Magnetic moments of Dy3Co11C4 (P6/mmm)

The starting structure is that of Tb3Co11B4 (P6/mmm), with Tb replaced by Dy, and B replaced by C.

Method
VASP relaxed the atoms and the lattice in PBE, with PBE PAW potentials (C, Co, Dy_3), a 520 eV cutoff, Gaussian smearing of 0.1 eV and 6×6×3 k-points along the computed cell's own vectors. The spins are collinear and spin–orbit coupling is left out, so no moment has an orbital part. An atom's moment is the part within a sphere round it, so the atoms' moments needn't add up to the cell's. In a test, such moments on V to Ni lay typically 0.2 to 0.4 μB from measured ordered moments. In a test, a search of spin orders like the one below ended with antiparallel spins for three in four known antiferromagnets, and with parallel ones for seven in eight ferromagnets.

Computing times, on virtual CPUs of a shared server
Method | k-points | Work | Runs | Total CPU time
PBE (VASP) | 6×6×3 | 1 cell of 18 atoms, relaxed | 3 | 38 min
A total includes any relaxation, mostly from another method's geometry, and further runs for band edges, spin states, other properties or references, whose cells and meshes can differ.

A machine-learned potential finds that the relaxed structure, once disturbed, distorts and gains about 5 meV per atom or more. The 4f electrons of Dy are frozen in the core, as in Dy³⁺, so no computed moment includes theirs. By Hund's rules the free ion has 10 μB, from spin and orbit together, and a crystal's field can lower that. The PBE formation energy is against the pure elements, each relaxed by the same method, and has no fitted corrections. In a test on known compounds, such values lay typically 0.05 eV per atom from measured enthalpies, and over 0.18 in one case of ten. It doesn't show whether the crystal is stable against other compounds.

Structure
The crystal is hexagonal (P6/mmm). Its 18-atom cell in fractional coordinates:
a, b, c = 5.013, 5.013, 9.506 Å; α, β, γ = 90°, 90°, 120°
C 0.6667 0.3333 0.6505
C 0.3333 0.6667 0.6505
C 0.3333 0.6667 0.3495
C 0.6667 0.3333 0.3495
Co 0.6667 0.3333 0
Co 0.3333 0.6667 0
Co 0.5 0.5 0.5
Co 0.5 0 0.5
Co 0 0.5 0.5
Co 0.5 0.5 0.7834
Co 0.5 0 0.7834
Co 0 0.5 0.7834
Co 0.5 0.5 0.2166
Co 0.5 0 0.2166
Co 0 0.5 0.2166
Dy 0 0 0
Dy 0 0 0.6586
Dy 0 0 0.3414

Spin moments in μB, without the 4f electrons of Dy, in the same order of atoms:
PBE: 0.00 0.00 0.00 0.00 1.60 1.60 0.11 0.11 0.11 0.30 0.30 0.30 0.30 0.30 0.30 −0.17 −0.10 −0.10

Results
Net spin moment of the 18-atom cell, without the 4f electrons of Dy: PBE gives 4.84 μB
Formation energy: PBE gives −0.150 eV/atom
Volume: PBE gives 11.49 Å³ per atom

In PBE the state given has parallel spins, and no gap or one of under 0.1 eV. Its spins started with sizes of 2.5 μB on Co. The crystal was first relaxed from a start with parallel spins, and one other pattern of signs was then tried at that geometry. The first state is the one given. The other had antiparallel spins that cancel, and lay 35 meV per atom of Co above it. An order that wasn't tried may lie lower. The relaxation kept the symmetry of the atoms and their starting spins. Any distortions of under 0.02 Å were then averaged out.